Relaxed structures: Ba2HgPSb

Films of Ba2HgPSb were cut with (010) or (100) faces. Each has the bulk's composition, and bare surfaces. Indices refer to the conventional cell of the ordered crystal (P21/m). The in-plane lattice was held at the bulk's, and all atoms relaxed.

Ba2HgPSb (P21/m), relaxed in PBEsol:
{"group": "P2_1/m", "cell": {"a": 7.879, "b": 4.672, "c": 9.697, "beta": 106.1}, "sites": [["Ba", "2e", 0.1877, 0.75, 0.3953], ["Ba", "2e", 0.2314, 0.75, 0.9714], ["Hg", "2e", 0.4819, 0.25, 0.2652], ["P", "2e", 0.1577, 0.25, 0.1734], ["Sb", "2e", 0.3074, 0.25, 0.6961]]}

Ba2HgPSb (P21/m), relaxed in r2SCAN:
{"group": "P2_1/m", "cell": {"a": 8.033, "b": 4.726, "c": 9.912, "beta": 106.71}, "sites": [["Ba", "2e", 0.1903, 0.75, 0.3946], ["Ba", "2e", 0.2272, 0.75, 0.9703], ["Hg", "2e", 0.4856, 0.25, 0.2621], ["P", "2e", 0.1642, 0.25, 0.1747], ["Sb", "2e", 0.3055, 0.25, 0.6975]]}

The (010) surface of Ba2HgPSb (P21/m), 11.7 Å film, relaxed in HSE06:
25
Lattice="9.9168 -0.0718 0 -2.2861 7.7422 0 0 0 22.3453" pbc="T T F"
Sb 6.147 2.913 6.348
P 1.341 1.156 6.458
Ba -1.471 5.933 6.62
Ba 4.241 5.884 6.566
Hg 1.48 3.438 6.974
Ba 3.647 1.341 8.726
Ba 8.958 1.658 8.753
Sb 1.414 5.485 8.804
P 6.224 6.459 8.816
Hg 6.147 3.924 8.88
P 1.417 1.336 11.173
Sb 6.235 2.356 11.173
Hg 1.479 3.763 11.173
Ba -1.533 6.105 11.173
Ba 4.207 6.207 11.173
Hg 6.147 3.924 13.465
Sb 1.414 5.485 13.542
P 6.224 6.459 13.529
Ba 3.647 1.341 13.62
Ba 8.958 1.658 13.592
Hg 1.48 3.438 15.372
Ba -1.471 5.933 15.725
Ba 4.241 5.884 15.779
P 1.341 1.156 15.887
Sb 6.147 2.913 15.998

The (010) surface of Ba2HgPSb (P21/m), 11.7 Å film, relaxed in PBEsol:
25
Lattice="9.6976 -0.0034 0 -2.1836 7.5706 0 0 0 22.3453" pbc="T T F"
Sb 5.932 2.872 6.374
P 1.355 1.082 6.493
Ba -1.391 5.739 6.644
Ba 4.124 5.908 6.589
Hg 1.559 3.37 6.972
Ba 3.601 1.335 8.79
Ba 8.806 1.747 8.771
Sb 1.418 5.373 8.84
P 6.127 6.425 8.811
Hg 6 3.92 8.875
P 1.385 1.254 11.173
Sb 6.114 2.383 11.173
Hg 1.51 3.668 11.173
Ba -1.467 5.889 11.173
Ba 4.161 6.069 11.173
Hg 6 3.92 13.47
Sb 1.418 5.373 13.505
P 6.127 6.425 13.535
Ba 3.601 1.335 13.556
Ba 8.806 1.747 13.575
Hg 1.559 3.37 15.373
Ba -1.391 5.739 15.702
Ba 4.124 5.908 15.756
P 1.355 1.082 15.852
Sb 5.932 2.872 15.971

The (010) surface of Ba2HgPSb (P21/m), 11.7 Å film, relaxed in r2SCAN:
25
Lattice="9.9107 -0.0509 0 -2.2687 7.7061 0 0 0 22.3453" pbc="T T F"
Sb 6.157 2.88 6.33
P 1.351 1.166 6.416
Ba 4.221 5.889 6.541
Ba -1.447 5.884 6.588
Hg 1.489 3.441 6.957
Ba 3.655 1.366 8.725
Ba 8.96 1.694 8.746
Sb 1.416 5.473 8.807
P 6.234 6.455 8.79
Hg 6.152 3.923 8.852
P 1.417 1.316 11.173
Sb 6.23 2.378 11.173
Hg 1.483 3.741 11.173
Ba -1.522 6.033 11.173
Ba 4.227 6.133 11.173
Hg 6.152 3.923 13.493
Sb 1.416 5.473 13.538
Ba 3.655 1.366 13.62
Ba 8.96 1.694 13.599
P 6.234 6.455 13.555
Hg 1.489 3.441 15.388
Ba -1.447 5.884 15.757
Ba 4.221 5.889 15.805
P 1.351 1.166 15.929
Sb 6.157 2.88 16.015

The (100) surface of Ba2HgPSb (P21/m), 7.6 Å film, relaxed in HSE06:
10
Lattice="4.7031 0 0 0 9.9166 0 0 0 18.183" pbc="T T F"
P 1.176 1.364 6.327
Ba 3.527 3.449 6.897
Ba 3.527 9.196 6.897
Sb 1.176 6.322 7.746
Hg 1.176 1.364 8.83
Hg 3.527 6.322 9.353
Sb 3.527 1.364 10.437
Ba 1.176 4.238 11.286
Ba 1.176 8.407 11.286
P 3.527 6.322 11.856

The (100) surface of Ba2HgPSb (P21/m), 7.6 Å film, relaxed in PBEsol:
10
Lattice="4.6719 0 0 0 9.6976 0 0 0 18.183" pbc="T T F"
P 1.168 1.334 6.328
Ba 3.504 3.39 6.947
Ba 3.504 8.975 6.947
Sb 1.168 6.183 7.781
Hg 1.168 1.334 8.808
Hg 3.504 6.183 9.375
Sb 3.504 1.334 10.402
Ba 1.168 4.126 11.236
Ba 1.168 8.239 11.236
P 3.504 6.183 11.855

The (100) surface of Ba2HgPSb (P21/m), 7.6 Å film, relaxed in r2SCAN:
10
Lattice="4.726 0 0 0 9.9107 0 0 0 18.183" pbc="T T F"
P 1.181 1.363 6.322
Ba 3.544 3.454 6.918
Ba 3.544 9.183 6.918
Sb 1.181 6.319 7.755
Hg 1.181 1.363 8.821
Hg 3.544 6.319 9.362
Sb 3.544 1.363 10.428
Ba 1.181 4.227 11.265
Ba 1.181 8.41 11.265
P 3.544 6.319 11.861
